Relaxed structures: MnFe2Si

In MnFe2Si, every Si atom was replaced by Ga, Ge or Sn. Each began in the structure of MnFe2Si, and the atoms and the lattice relaxed within its symmetry.

MnFe2Si (Fm-3m), spin-polarized, relaxed in vdW-DF-cx (VASP):
{"group": "Fm-3m", "cell": {"a": 5.536}, "sites": [["Fe", "8c", 0.25, 0.25, 0.25], ["Mn", "4a", 0, 0, 0], ["Si", "4b", 0, 0, 0.5]]}

MnFe2Ga (Fm-3m), spin-polarized, not the ground state, relaxed in vdW-DF-cx (VASP):
{"group": "Fm-3m", "cell": {"a": 5.621}, "sites": [["Fe", "8c", 0.25, 0.25, 0.25], ["Ga", "4b", 0, 0, 0.5], ["Mn", "4a", 0, 0, 0]]}

MnFe2Ge (Fm-3m), spin-polarized, relaxed in vdW-DF-cx (VASP):
{"group": "Fm-3m", "cell": {"a": 5.641}, "sites": [["Fe", "8c", 0.25, 0.25, 0.25], ["Ge", "4b", 0, 0, 0.5], ["Mn", "4a", 0, 0, 0]]}

MnFe2Ge (Fm-3m), spin-polarized, relaxed in r2SCAN (VASP) (doubtful):
{"group": "Fm-3m", "cell": {"a": 5.757}, "sites": [["Fe", "8c", 0.25, 0.25, 0.25], ["Ge", "4b", 0, 0, 0.5], ["Mn", "4a", 0, 0, 0]]}

MnFe2Ge (Fm-3m), spin-polarized, relaxed in HSE06 (our DFT code) (doubtful):
{"group": "Fm-3m", "cell": {"a": 6.031}, "sites": [["Fe", "8c", 0.25, 0.25, 0.25], ["Ge", "4b", 0, 0, 0.5], ["Mn", "4a", 0, 0, 0]]}

MnFe2Sn (Fm-3m), spin-polarized, not the ground state, relaxed in r2SCAN (VASP) (doubtful):
{"group": "Fm-3m", "cell": {"a": 6.084}, "sites": [["Fe", "8c", 0.25, 0.25, 0.25], ["Mn", "4a", 0, 0, 0], ["Sn", "4b", 0, 0, 0.5]]}

MnFe2Sn (Fm-3m), spin-polarized, not the ground state, relaxed in HSE06 (our DFT code) (doubtful):
{"group": "Fm-3m", "cell": {"a": 6.284}, "sites": [["Fe", "8c", 0.25, 0.25, 0.25], ["Mn", "4a", 0, 0, 0], ["Sn", "4b", 0, 0, 0.5]]}

MnFe2Ga (Fm-3m), held on the lattice of MnFe2Si, spin-polarized, relaxed in PBEsol (our DFT code):
{"group": "Fm-3m", "cell": {"a": 5.52}, "sites": [["Fe", "8c", 0.25, 0.25, 0.25], ["Ga", "4b", 0, 0, 0.5], ["Mn", "4a", 0, 0, 0]]}

MnFe2Ga (Fm-3m), held on the lattice of MnFe2Si, spin-polarized, relaxed in vdW-DF-cx (VASP):
{"group": "Fm-3m", "cell": {"a": 5.536}, "sites": [["Fe", "8c", 0.25, 0.25, 0.25], ["Ga", "4b", 0, 0, 0.5], ["Mn", "4a", 0, 0, 0]]}

MnFe2Ga (Fm-3m), held on the lattice of MnFe2Si, spin-polarized, relaxed in r2SCAN (VASP) (doubtful):
{"group": "Fm-3m", "cell": {"a": 5.552}, "sites": [["Fe", "8c", 0.25, 0.25, 0.25], ["Ga", "4b", 0, 0, 0.5], ["Mn", "4a", 0, 0, 0]]}

MnFe2Ga (Fm-3m), held on the lattice of MnFe2Si, spin-polarized, relaxed in HSE06 (our DFT code) (doubtful):
{"group": "Fm-3m", "cell": {"a": 5.832}, "sites": [["Fe", "8c", 0.25, 0.25, 0.25], ["Ga", "4b", 0, 0, 0.5], ["Mn", "4a", 0, 0, 0]]}
